Relaxed structures: W2MoSi6

Films of W2MoSi6 with (001) faces were cut to different thicknesses. Each has the bulk's composition, and bare surfaces. Indices refer to the conventional cell of the ordered crystal (C222). On the hexagonal axes of the simpler crystal in which Mo and W aren't told apart, (001) is of the type {0001}. The in-plane lattice was held at the bulk's, and all atoms relaxed.

W2MoSi6 (C222), relaxed in LDA (VASP):
{"group": "C222", "cell": {"a": 4.561, "b": 7.907, "c": 6.568}, "sites": [["Mo", "2c", 0, 0.5, 0.5], ["Si", "4h", 0, 0.1633, 0.5], ["Si", "8l", 0.2469, 0.0819, 0.1674], ["W", "4k", 0.25, 0.25, 0.8331]]}

The (001) surface of W2MoSi6 (C222), 6.6 Å film, relaxed in LDA (VASP):
9
Lattice="4.5643 0 0 -2.2789 3.9509 0 0 0 17.3757" pbc="T T F"
Si 3.403 0.688 6.44
Si -1.118 3.263 6.44
W 1.143 1.975 6.673
Si 1.074 0.62 8.688
Mo -1.139 1.975 8.688
Si 1.211 3.331 8.688
W 2.282 0 10.702
Si -0.014 1.35 10.936
Si 2.299 2.601 10.936

The (001) surface of W2MoSi6 (C222), 13.1 Å film, relaxed in LDA (VASP):
18
Lattice="4.5643 0 0 -2.2789 3.9509 0 0 0 23.9446" pbc="T T F"
Si 3.416 0.707 6.446
Si -1.131 3.244 6.446
W 1.143 1.975 6.684
Si 1.109 0.609 8.684
Mo -1.139 1.975 8.739
Si 1.177 3.342 8.684
W 2.282 0 10.892
Si 0.005 1.291 10.873
Si 2.28 2.66 10.873
Si 3.444 0.642 13.071
W 1.143 1.975 13.053
Si -1.159 3.309 13.071
Mo -1.139 1.975 15.206
Si 1.082 0.655 15.26
Si 1.203 3.296 15.26
W 2.282 0 17.261
Si -0.037 1.348 17.498
Si 2.322 2.603 17.498

The (001) surface of W2MoSi6 (C222), 19.7 Å film, relaxed in LDA (VASP):
27
Lattice="4.5643 0 0 -2.2789 3.9509 0 0 0 30.5136" pbc="T T F"
Si 3.413 0.714 6.445
Si -1.128 3.237 6.445
W 1.143 1.975 6.697
Si 1.112 0.601 8.687
Mo -1.139 1.975 8.743
Si 1.173 3.35 8.687
W 2.282 0 10.907
Si 0.009 1.297 10.875
Si 2.276 2.654 10.875
Si 3.448 0.65 13.074
W 1.143 1.975 13.083
Si -1.162 3.301 13.074
Si 1.115 0.643 15.257
Mo -1.139 1.975 15.257
Si 1.171 3.308 15.257
W 2.282 0 17.43
Si -0.004 1.292 17.44
Si 2.289 2.659 17.44
Si 3.437 0.641 19.639
W 1.143 1.975 19.607
Si -1.152 3.31 19.639
Si 1.077 0.662 21.827
Mo -1.139 1.975 21.77
Si 1.209 3.289 21.827
W 2.282 0 23.817
Si -0.042 1.354 24.068
Si 2.327 2.597 24.068
